Trigonal PbAl2CGe from first principles

This crystal was modelled from MgAl2CGe (P3m1; itself made from MgAl2C2 by substitution) by replacing Mg by Zn, then replacing Zn by Pb.

How was it computed?
GPAW relaxed the cell in PBE, with GPAW's PBE PAW data sets, plane waves to 550 eV, Gaussian smearing of 0.1 eV.

Computing times, on virtual CPUs of a shared server
Method | k-points | One run
PBE (GPAW) | 13×13×4 | 2 min on 2 CPUs
TPSS (VASP) | 13×13×4 | not given
One run is the wall time to compute the 5-atom cell from scratch, at fixed geometry with those k-points, plus any analysis of its bands, orbitals and charges, which differs between methods.

A machine-learned potential finds that this structure, once disturbed, distorts and gains at least 46 meV per atom. The density of states is a broadened average over interpolated bands, and can be 20% or more from the value at the Fermi level itself. The formation energy's elemental references include diamond-cubic C.

What does the calculation predict?
Property | PBE
Formation energy (eV/atom) | 0.172
Volume per atom (Å³) | 19.29
Density of states at E_F (states/eV per atom) | 0.24

It has no band gap in PBE. The machine-learned potential PET-MAD-S 1.6 has no result, as it relaxes the parent to another structure.

What is known of its stability?
In PBE it is unstable against its elements.

Where are the atoms?
The crystal is trigonal (P3m1). Its primitive cell in fractional coordinates:
a, b, c = 3.416, 3.416, 9.544 Å; α, β, γ = 90°, 90°, 120°
C 0.3333 0.6667 0.353
Pb 0 0 0.0138
Al 0.6667 0.3333 0.329
Al 0.3333 0.6667 0.5594
Ge 0.6667 0.3333 0.7448